Relaxed structures: NaBC

The amount of Sr in NaBC was varied, by putting it in place of one Na atom in cells of 72, 42 and 24 atoms. In each cell the atoms and the lattice relaxed.

Sr substituting for Na in NaBC (P63/mmc), 4.17% Sr, relaxed in r2SCAN:
{"group": "R-3", "cell": {"a": 9.752, "c": 25.119}, "sites": [["B", "18f", 0, 0.3333, 0.2497], ["B", "18f", 0.0001, 0.1687, 0.0851], ["B", "18f", 0.0006, 0.1666, 0.4169], ["B", "18f", 0.0006, 0.834, 0.2499], ["C", "18f", 0, 0.6659, 0.9163], ["C", "18f", 0, 0.1677, 0.9149], ["C", "18f", 0, 0.1665, 0.2501], ["C", "18f", 0, 0.8335, 0.4168], ["Na", "3b", 0, 0, 0.5], ["Na", "6c", 0, 0, 0.1672], ["Na", "6c", 0, 0, 0.3334], ["Na", "9d", 0, 0.5, 0.5], ["Na", "9e", 0, 0.5, 0], ["Na", "18f", 0.0004, 0.5004, 0.1664], ["Na", "18f", 0.0101, 0.505, 0.3333], ["Sr", "3a", 0, 0, 0]]}

Sr substituting for Na in NaBC (P63/mmc), 4.17% Sr, relaxed in PBEsol:
{"group": "R-3", "cell": {"a": 9.746, "c": 25.062}, "sites": [["B", "18f", 0, 0.3333, 0.7502], ["B", "18f", 0, 0.8315, 0.0848], ["B", "18f", 0.0006, 0.834, 0.4169], ["B", "18f", 0.0006, 0.1666, 0.2499], ["C", "18f", 0, 0.8335, 0.2501], ["C", "18f", 0, 0.334, 0.9163], ["C", "18f", 0, 0.1665, 0.4168], ["C", "18f", 0, 0.8324, 0.9153], ["Na", "3b", 0, 0, 0.5], ["Na", "6c", 0, 0, 0.1671], ["Na", "6c", 0, 0, 0.3334], ["Na", "9d", 0, 0.5, 0.5], ["Na", "9e", 0, 0.5, 0], ["Na", "18f", 0.0003, 0.4999, 0.1664], ["Na", "18f", 0.0101, 0.5051, 0.3333], ["Sr", "3a", 0, 0, 0]]}

Sr substituting for Na in NaBC (P63/mmc), 7.14% Sr, spin-polarized, relaxed in r2SCAN:
{"group": "P-3", "cell": {"a": 7.466, "c": 8.398}, "sites": [["B", "2d", "1/3", "2/3", 0.2517], ["B", "6g", 0.0481, 0.241, 0.2543], ["B", "6g", 0.0954, 0.4757, 0.7486], ["C", "2d", "1/3", "2/3", 0.7496], ["C", "6g", 0.0478, 0.2396, 0.7457], ["C", "6g", 0.0955, 0.4767, 0.2514], ["Na", "1b", 0, 0, 0.5], ["Na", "6g", 0.1434, 0.7142, 0.5001], ["Na", "6g", 0.145, 0.7059, 0.0001], ["Sr", "1a", 0, 0, 0]]}

Sr substituting for Na in NaBC (P63/mmc), 7.14% Sr, spin-polarized, relaxed in PBEsol:
{"group": "P-3", "cell": {"a": 7.457, "c": 8.401}, "sites": [["B", "2d", "1/3", "2/3", 0.7481], ["B", "6g", 0.0481, 0.2407, 0.7463], ["B", "6g", 0.0955, 0.4758, 0.2512], ["C", "2d", "1/3", "2/3", 0.2507], ["C", "6g", 0.0478, 0.2394, 0.2533], ["C", "6g", 0.0954, 0.4767, 0.7486], ["Na", "1b", 0, 0, 0.5], ["Na", "6g", 0.1431, 0.7143, 0.4998], ["Na", "6g", 0.1449, 0.7056, 0.9998], ["Sr", "1a", 0, 0, 0]]}

Sr substituting for Na in NaBC (P63/mmc), 12.5% Sr, spin-polarized, relaxed in r2SCAN:
{"group": "P-3m1", "cell": {"a": 5.665, "c": 8.47}, "sites": [["B", "2d", "1/3", "2/3", 0.7477], ["B", "6i", 0.168, 0.3359, 0.2553], ["C", "2d", "1/3", "2/3", 0.2532], ["C", "6i", 0.1674, 0.3348, 0.7456], ["Na", "1b", 0, 0, 0.5], ["Na", "3e", 0, 0.5, 0], ["Na", "3f", 0, 0.5, 0.5], ["Sr", "1a", 0, 0, 0]]}

Sr substituting for Na in NaBC (P63/mmc), 12.5% Sr, spin-polarized, relaxed in PBEsol:
{"group": "P-3m1", "cell": {"a": 5.655, "c": 8.463}, "sites": [["B", "2d", "1/3", "2/3", 0.7485], ["B", "6i", 0.1678, 0.3356, 0.2548], ["C", "2d", "1/3", "2/3", 0.2529], ["C", "6i", 0.1673, 0.3345, 0.7463], ["Na", "1b", 0, 0, 0.5], ["Na", "3e", 0, 0.5, 0], ["Na", "3f", 0, 0.5, 0.5], ["Sr", "1a", 0, 0, 0]]}

Sr substituting for Na in NaBC (P63/mmc), 12.5% Sr, spin-polarized, relaxed in HSE06:
{"group": "P-3m1", "cell": {"a": 5.645, "c": 8.511}, "sites": [["B", "2d", "1/3", "2/3", 0.7482], ["B", "6i", 0.1678, 0.3357, 0.255], ["C", "2d", "1/3", "2/3", 0.2528], ["C", "6i", 0.1672, 0.3345, 0.746], ["Na", "1b", 0, 0, 0.5], ["Na", "3e", 0, 0.5, 0], ["Na", "3f", 0, 0.5, 0.5], ["Sr", "1a", 0, 0, 0]]}
